Crystal record: Dy4Pt4BiSb3 (P-43m)

Dy4Pt4BiSb3 was modelled from DyPtSb (F-43m) by replacing 25% of the Sb by Bi in an ordered pattern.

PBEsol: plane-wave DFT (our DFT code), gave the structure
HSE06: hybrid DFT (our DFT code), at the PBEsol geometry
PET-OMat-S: machine-learned potential, relaxed for itself

Computing times, on virtual CPUs of a shared AMD EPYC server
Method | k-points | One run
PBEsol (our DFT code) | 5×5×5 | 74 s on 6 CPUs
HSE06 (our DFT code) | 5×5×5 | 10 min on 16 CPUs
PET-OMat-S | n/a | under 1 s on 1 CPU
One run is the wall time to compute the 12-atom cell from scratch, at fixed geometry with those k-points, plus any analysis of its bands, orbitals and charges, which differs between methods.

PBEsol: Without U the 4f levels lie too near the Fermi level. HSE06: An open 4f shell can settle in one of several states, which need not be the lowest. HSE06 tends to make a metal's bands too wide and its moments too large, so a GGA is often nearer to measurement. The density of states is a broadened average over interpolated bands, and can be 20% or more from the value at the Fermi level itself. The spins were started parallel, and another order may lie lower.

The crystal is cubic, P-43m (No. 215), with a = 6.567 Å. Its sites are Bi 1b (1/2, 1/2, 1/2); Sb 3d (0, 0, 1/2); Dy 1a (0, 0, 0), 3c (0, 1/2, 1/2); Pt 4e (0.246, 0.246, 0.246).

Property | PBEsol | HSE06 | PET-OMat-S
Formation energy (eV/atom) | −1.095 | n/a | −1.158
Spin moment per atom (μB) | 1.62 | 1.65 | n/a
Volume per atom (Å³) | 23.60 | n/a | 24.41
Bulk modulus (GPa) | n/a | n/a | 99
Density of states within 0.4 eV of E_F (states/eV per atom) | 2.00 | 1.01 | n/a

It has no band gap in PBEsol, and the states at the Fermi level are mainly Dy f. It has none in HSE06 either. With 7×7×7 k-points in place of 5×5×5, PBEsol gives a density of states within 0.4 eV of E_F of 1.81 states/eV per atom. MS0 in the program VASP has no result, as it failed a test of convergence. r2SCAN in the program VASP has no result, as it failed a test of convergence.

At 0 K, PET-OMat-S finds no imaginary vibration at the zone centre.